Relaxed structures: SnGeS2Se2

In SnGeS2Se2, a fraction x of the Sn atoms was replaced by Si. Every composition used one cell of 12 atoms with 2 of these sites, and the atoms and the lattice relaxed.

SnGeS2Se2 (C2/m), relaxed in rVV10 (our DFT code):
{"group": "C2/m", "cell": {"a": 6.431, "b": 3.717, "c": 11.933, "beta": 90.06}, "sites": [["Ge", "2c", 0, 0, 0.5], ["S", "4i", 0.1664, 0.5, 0.8741], ["Se", "4i", 0.1666, 0.5, 0.3718], ["Sn", "2a", 0, 0, 0]]}

SnGeS2Se2 (C2/m), relaxed in r2SCAN+D3(BJ) (our DFT code):
{"group": "C2/m", "cell": {"a": 6.279, "b": 3.626, "c": 12.128, "beta": 90.01}, "sites": [["Ge", "2c", 0, 0, 0.5], ["S", "4i", 0.1667, 0.5, 0.1216], ["Se", "4i", 0.1667, 0.5, 0.622], ["Sn", "2a", 0, 0, 0]]}

SnGeS2Se2 (C2/m), relaxed in LDA (SIESTA):
{"group": "C2/m", "cell": {"a": 6.302, "b": 3.642, "c": 11.433, "beta": 90.03}, "sites": [["Ge", "2c", 0, 0, 0.5], ["S", "4i", 0.1665, 0.5, 0.8693], ["Se", "4i", 0.1665, 0.5, 0.3681], ["Sn", "2a", 0, 0, 0]]}

SnSiGe2S4Se4 (C2/m), relaxed in r2SCAN+D3(BJ) (our DFT code):
{"group": "C2/m", "cell": {"a": 24.913, "b": 3.527, "c": 6.136, "beta": 104.02}, "sites": [["Ge", "4i", 0.2499, 0.5, 0.7504], ["S", "4i", 0.0556, 0.5, 0.2006], ["S", "4i", 0.0575, 0, 0.7516], ["Se", "4i", 0.1878, 0, 0.5218], ["Se", "4i", 0.188, 0.5, 0.0224], ["Si", "2a", 0, 0, 0], ["Sn", "2d", 0, 0.5, 0.5]]}

SnSiGe2S4Se4 (C2/m), relaxed in LDA (SIESTA):
{"group": "C2/m", "cell": {"a": 24.049, "b": 3.516, "c": 6.144, "beta": 104.37}, "sites": [["Ge", "4i", 0.2499, 0.5, 0.7505], ["S", "4i", 0.0584, 0.5, 0.2007], ["S", "4i", 0.0605, 0, 0.7569], ["Se", "4i", 0.1837, 0, 0.5175], ["Se", "4i", 0.1839, 0.5, 0.0177], ["Si", "2a", 0, 0, 0], ["Sn", "2d", 0, 0.5, 0.5]]}

SiGeS2Se2 (C2/m), relaxed in rVV10 (our DFT code):
{"group": "C2/m", "cell": {"a": 6.059, "b": 3.487, "c": 12.106, "beta": 90.19}, "sites": [["Ge", "2c", 0, 0, 0.5], ["S", "4i", 0.1656, 0.5, 0.8928], ["Se", "4i", 0.1671, 0.5, 0.3684], ["Si", "2a", 0, 0, 0]]}

SiGeS2Se2 (C2/m), relaxed in r2SCAN+D3(BJ) (our DFT code):
{"group": "C2/m", "cell": {"a": 5.943, "b": 3.434, "c": 12.061, "beta": 90.08}, "sites": [["Ge", "2c", 0, 0, 0.5], ["S", "4i", 0.1664, 0.5, 0.8943], ["Se", "4i", 0.1665, 0.5, 0.3733], ["Si", "2a", 0, 0, 0]]}

SiGeS2Se2 (C2/m), relaxed in LDA (SIESTA):
{"group": "C2/m", "cell": {"a": 5.929, "b": 3.417, "c": 11.747, "beta": 90.18}, "sites": [["Ge", "2c", 0, 0, 0.5], ["S", "4i", 0.1658, 0.5, 0.8899], ["Se", "4i", 0.1669, 0.5, 0.3658], ["Si", "2a", 0, 0, 0]]}
